Relaxed structures: La2Cu4ZnSi3

In La2Cu4ZnSi3, one Si atom in 9 (4-fold site) was replaced by Al, As or Pb. All runs used one cell of 30 atoms, in which the atoms and the lattice relaxed.

La2Cu4ZnSi3 (C222), relaxed in r2SCAN:
{"group": "C222", "cell": {"a": 5.89, "b": 5.902, "c": 9.919}, "sites": [["Cu", "2a", 0, 0, 0], ["Cu", "2b", 0, 0.5, 0], ["Cu", "4k", 0.25, 0.25, 0.6298], ["La", "4k", 0.25, 0.25, 0.2436], ["Si", "2d", 0, 0, 0.5], ["Si", "4k", 0.25, 0.25, 0.8721], ["Zn", "2c", 0, 0.5, 0.5]]}

La2Cu4ZnSi3 (C222), relaxed in PBEsol:
{"group": "C222", "cell": {"a": 5.842, "b": 5.852, "c": 9.814}, "sites": [["Cu", "2a", 0, 0, 0], ["Cu", "2b", 0, 0.5, 0], ["Cu", "4k", 0.25, 0.25, 0.6303], ["La", "4k", 0.25, 0.25, 0.2442], ["Si", "2d", 0, 0, 0.5], ["Si", "4k", 0.25, 0.25, 0.8718], ["Zn", "2c", 0, 0.5, 0.5]]}

La2Cu4ZnSi3 (C222), relaxed in HSE06:
{"group": "C222", "cell": {"a": 5.915, "b": 5.922, "c": 9.974}, "sites": [["Cu", "2a", 0, 0, 0], ["Cu", "2b", 0, 0.5, 0], ["Cu", "4k", 0.25, 0.25, 0.6307], ["La", "4k", 0.25, 0.25, 0.2417], ["Si", "2d", 0, 0, 0.5], ["Si", "4k", 0.25, 0.25, 0.8713], ["Zn", "2c", 0, 0.5, 0.5]]}

La2Cu4ZnSi3 (C222), relaxed in HISS:
{"group": "C222", "cell": {"a": 5.906, "b": 5.912, "c": 9.964}, "sites": [["Cu", "2a", 0, 0, 0], ["Cu", "2b", 0, 0.5, 0], ["Cu", "4k", 0.25, 0.25, 0.6306], ["La", "4k", 0.25, 0.25, 0.2414], ["Si", "2d", 0, 0, 0.5], ["Si", "4k", 0.25, 0.25, 0.8715], ["Zn", "2c", 0, 0.5, 0.5]]}

Al substituting for Si (4-fold site) in La2Cu4ZnSi3 (C222), 1 in 9, relaxed in r2SCAN:
{"group": "C222", "cell": {"a": 5.912, "b": 17.748, "c": 9.94}, "sites": [["Al", "2d", 0, 0, 0.5], ["Cu", "2a", 0, 0, 0], ["Cu", "2b", 0, 0.5, 0], ["Cu", "4g", 0, 0.1678, 0], ["Cu", "4g", 0, 0.3317, 0], ["Cu", "4k", 0.25, 0.25, 0.3734], ["Cu", "8l", 0.2416, 0.4149, 0.6341], ["La", "4k", 0.25, 0.25, 0.7542], ["La", "8l", 0.2481, 0.416, 0.2404], ["Si", "4h", 0, 0.3334, 0.5], ["Si", "4k", 0.25, 0.25, 0.1301], ["Si", "8l", 0.2493, 0.0836, 0.8733], ["Zn", "2c", 0, 0.5, 0.5], ["Zn", "4h", 0, 0.1629, 0.5]]}

Al substituting for Si (4-fold site) in La2Cu4ZnSi3 (C222), 1 in 9, relaxed in PBEsol:
{"group": "C222", "cell": {"a": 5.861, "b": 17.597, "c": 9.839}, "sites": [["Al", "2d", 0, 0, 0.5], ["Cu", "2a", 0, 0, 0], ["Cu", "2b", 0, 0.5, 0], ["Cu", "4g", 0, 0.1678, 0], ["Cu", "4g", 0, 0.3319, 0], ["Cu", "4k", 0.25, 0.25, 0.3725], ["Cu", "8l", 0.2415, 0.4148, 0.6344], ["La", "4k", 0.25, 0.25, 0.7541], ["La", "8l", 0.2481, 0.4159, 0.2409], ["Si", "4h", 0, 0.3333, 0.5], ["Si", "4k", 0.25, 0.25, 0.1303], ["Si", "8l", 0.2491, 0.0836, 0.8731], ["Zn", "2c", 0, 0.5, 0.5], ["Zn", "4h", 0, 0.1634, 0.5]]}

Al substituting for Si (4-fold site) in La2Cu4ZnSi3 (C222), 1 in 9, relaxed in HSE06:
{"group": "C222", "cell": {"a": 5.944, "b": 17.829, "c": 9.982}, "sites": [["Al", "2d", 0, 0, 0.5], ["Cu", "2a", 0, 0, 0], ["Cu", "2b", 0, 0.5, 0], ["Cu", "4g", 0, 0.1672, 0], ["Cu", "4g", 0, 0.3322, 0], ["Cu", "4k", 0.25, 0.25, 0.371], ["Cu", "8l", 0.2417, 0.4145, 0.6337], ["La", "4k", 0.25, 0.25, 0.7573], ["La", "8l", 0.2474, 0.4157, 0.2386], ["Si", "4h", 0, 0.3327, 0.5], ["Si", "4k", 0.25, 0.25, 0.13], ["Si", "8l", 0.2489, 0.0832, 0.8716], ["Zn", "2c", 0, 0.5, 0.5], ["Zn", "4h", 0, 0.1641, 0.5]]}

Al substituting for Si (4-fold site) in La2Cu4ZnSi3 (C222), 1 in 9, relaxed in HISS:
{"group": "C222", "cell": {"a": 5.938, "b": 17.808, "c": 9.965}, "sites": [["Al", "2d", 0, 0, 0.5], ["Cu", "2a", 0, 0, 0], ["Cu", "2b", 0, 0.5, 0], ["Cu", "4g", 0, 0.1669, 0], ["Cu", "4g", 0, 0.3324, 0], ["Cu", "4k", 0.25, 0.25, 0.3705], ["Cu", "8l", 0.2416, 0.4143, 0.6331], ["La", "4k", 0.25, 0.25, 0.758], ["La", "8l", 0.2471, 0.4156, 0.2384], ["Si", "4h", 0, 0.3323, 0.5], ["Si", "4k", 0.25, 0.25, 0.1293], ["Si", "8l", 0.2487, 0.083, 0.8713], ["Zn", "2c", 0, 0.5, 0.5], ["Zn", "4h", 0, 0.1645, 0.5]]}

As substituting for Si (4-fold site) in La2Cu4ZnSi3 (C222), 1 in 9, relaxed in r2SCAN:
{"group": "C222", "cell": {"a": 5.896, "b": 17.714, "c": 9.956}, "sites": [["As", "2d", 0, 0, 0.5], ["Cu", "2a", 0, 0, 0], ["Cu", "2b", 0, 0.5, 0], ["Cu", "4g", 0, 0.1655, 0], ["Cu", "4g", 0, 0.3347, 0], ["Cu", "4k", 0.25, 0.25, 0.3647], ["Cu", "8l", 0.2435, 0.4134, 0.6308], ["La", "4k", 0.25, 0.25, 0.7599], ["La", "8l", 0.2486, 0.0831, 0.2443], ["Si", "4h", 0, 0.3311, 0.5], ["Si", "4k", 0.25, 0.25, 0.1249], ["Si", "8l", 0.2495, 0.4171, 0.8721], ["Zn", "2c", 0, 0.5, 0.5], ["Zn", "4h", 0, 0.1715, 0.5]]}

As substituting for Si (4-fold site) in La2Cu4ZnSi3 (C222), 1 in 9, relaxed in PBEsol:
{"group": "C222", "cell": {"a": 5.848, "b": 17.562, "c": 9.846}, "sites": [["As", "2d", 0, 0, 0.5], ["Cu", "2a", 0, 0, 0], ["Cu", "2b", 0, 0.5, 0], ["Cu", "4g", 0, 0.1655, 0], ["Cu", "4g", 0, 0.3347, 0], ["Cu", "4k", 0.25, 0.25, 0.3645], ["Cu", "8l", 0.2444, 0.4136, 0.6309], ["La", "4k", 0.25, 0.25, 0.7591], ["La", "8l", 0.2488, 0.0831, 0.2449], ["Si", "4h", 0, 0.331, 0.5], ["Si", "4k", 0.25, 0.25, 0.1251], ["Si", "8l", 0.2494, 0.4171, 0.8717], ["Zn", "2c", 0, 0.5, 0.5], ["Zn", "4h", 0, 0.1709, 0.5]]}

As substituting for Si (4-fold site) in La2Cu4ZnSi3 (C222), 1 in 9, relaxed in HSE06:
{"group": "C222", "cell": {"a": 5.911, "b": 17.774, "c": 10.03}, "sites": [["As", "2d", 0, 0, 0.5], ["Cu", "2a", 0, 0, 0], ["Cu", "2b", 0, 0.5, 0], ["Cu", "4g", 0, 0.1658, 0], ["Cu", "4g", 0, 0.3345, 0], ["Cu", "4k", 0.25, 0.25, 0.3638], ["Cu", "8l", 0.244, 0.4137, 0.6321], ["La", "4k", 0.25, 0.25, 0.7615], ["La", "8l", 0.2486, 0.0831, 0.2415], ["Si", "4h", 0, 0.3314, 0.5], ["Si", "4k", 0.25, 0.25, 0.1258], ["Si", "8l", 0.2496, 0.417, 0.8714], ["Zn", "2c", 0, 0.5, 0.5], ["Zn", "4h", 0, 0.1712, 0.5]]}

As substituting for Si (4-fold site) in La2Cu4ZnSi3 (C222), 1 in 9, relaxed in HISS:
{"group": "C222", "cell": {"a": 5.899, "b": 17.742, "c": 10.025}, "sites": [["As", "2d", 0, 0, 0.5], ["Cu", "2a", 0, 0, 0], ["Cu", "2b", 0, 0.5, 0], ["Cu", "4g", 0, 0.1657, 0], ["Cu", "4g", 0, 0.3347, 0], ["Cu", "4k", 0.25, 0.25, 0.3634], ["Cu", "8l", 0.2446, 0.4137, 0.6317], ["La", "4k", 0.25, 0.25, 0.7622], ["La", "8l", 0.2485, 0.0831, 0.2412], ["Si", "4h", 0, 0.3313, 0.5], ["Si", "4k", 0.25, 0.25, 0.1253], ["Si", "8l", 0.2496, 0.417, 0.8714], ["Zn", "2c", 0, 0.5, 0.5], ["Zn", "4h", 0, 0.1718, 0.5]]}

Pb substituting for Si (4-fold site) in La2Cu4ZnSi3 (C222), 1 in 9, relaxed in r2SCAN:
{"group": "C222", "cell": {"a": 5.934, "b": 17.82, "c": 10.043}, "sites": [["Cu", "2a", 0, 0, 0], ["Cu", "2b", 0, 0.5, 0], ["Cu", "4g", 0, 0.1676, 0], ["Cu", "4g", 0, 0.3321, 0], ["Cu", "4k", 0.25, 0.25, 0.367], ["Cu", "8l", 0.2297, 0.4095, 0.6391], ["La", "4k", 0.25, 0.25, 0.7596], ["La", "8l", 0.2496, 0.4157, 0.2363], ["Pb", "2d", 0, 0, 0.5], ["Si", "4h", 0, 0.3308, 0.5], ["Si", "4k", 0.25, 0.25, 0.1272], ["Si", "8l", 0.2497, 0.4162, 0.8754], ["Zn", "2c", 0, 0.5, 0.5], ["Zn", "4h", 0, 0.1694, 0.5]]}

Pb substituting for Si (4-fold site) in La2Cu4ZnSi3 (C222), 1 in 9, relaxed in PBEsol:
{"group": "C222", "cell": {"a": 5.881, "b": 17.668, "c": 9.943}, "sites": [["Cu", "2a", 0, 0, 0], ["Cu", "2b", 0, 0.5, 0], ["Cu", "4g", 0, 0.1677, 0], ["Cu", "4g", 0, 0.332, 0], ["Cu", "4k", 0.25, 0.25, 0.3665], ["Cu", "8l", 0.2297, 0.4096, 0.6396], ["La", "4k", 0.25, 0.25, 0.759], ["La", "8l", 0.2496, 0.4157, 0.2367], ["Pb", "2d", 0, 0, 0.5], ["Si", "4h", 0, 0.3307, 0.5], ["Si", "4k", 0.25, 0.25, 0.1276], ["Si", "8l", 0.2499, 0.4163, 0.8754], ["Zn", "2c", 0, 0.5, 0.5], ["Zn", "4h", 0, 0.169, 0.5]]}

Pb substituting for Si (4-fold site) in La2Cu4ZnSi3 (C222), 1 in 9, relaxed in HSE06:
{"group": "C222", "cell": {"a": 5.954, "b": 17.864, "c": 10.121}, "sites": [["Cu", "2a", 0, 0, 0], ["Cu", "2b", 0, 0.5, 0], ["Cu", "4g", 0, 0.1676, 0], ["Cu", "4g", 0, 0.3322, 0], ["Cu", "4k", 0.25, 0.25, 0.3652], ["Cu", "8l", 0.2302, 0.4095, 0.6402], ["La", "4k", 0.25, 0.25, 0.7619], ["La", "8l", 0.25, 0.0842, 0.2338], ["Pb", "2d", 0, 0, 0.5], ["Si", "4h", 0, 0.3309, 0.5], ["Si", "4k", 0.25, 0.25, 0.1275], ["Si", "8l", 0.2498, 0.4163, 0.8749], ["Zn", "2c", 0, 0.5, 0.5], ["Zn", "4h", 0, 0.1695, 0.5]]}

Pb substituting for Si (4-fold site) in La2Cu4ZnSi3 (C222), 1 in 9, relaxed in HISS:
{"group": "C222", "cell": {"a": 5.944, "b": 17.829, "c": 10.114}, "sites": [["Cu", "2a", 0, 0, 0], ["Cu", "2b", 0, 0.5, 0], ["Cu", "4g", 0, 0.1675, 0], ["Cu", "4g", 0, 0.3323, 0], ["Cu", "4k", 0.25, 0.25, 0.3649], ["Cu", "8l", 0.2308, 0.4096, 0.6399], ["La", "4k", 0.25, 0.25, 0.7624], ["La", "8l", 0.25, 0.0842, 0.2337], ["Pb", "2d", 0, 0, 0.5], ["Si", "4h", 0, 0.3309, 0.5], ["Si", "4k", 0.25, 0.25, 0.1271], ["Si", "8l", 0.2498, 0.4164, 0.875], ["Zn", "2c", 0, 0.5, 0.5], ["Zn", "4h", 0, 0.1698, 0.5]]}
